Relaxed structures: EuCd2Sb2

In EuCd2Sb2 at 6 GPa, every Cd atom was replaced by Mg or Zn. Each began in the structure of EuCd2Sb2, and the atoms and the lattice relaxed at 6 GPa within its symmetry.

EuZn2Sb2 (P-3m1), at 6 GPa, spin-polarized, relaxed in PBE:
{"group": "P-3m1", "cell": {"a": 4.427, "c": 7.087}, "sites": [["Eu", "1a", 0, 0, 0], ["Sb", "2d", "1/3", "2/3", 0.741], ["Zn", "2d", "1/3", "2/3", 0.3562]]}
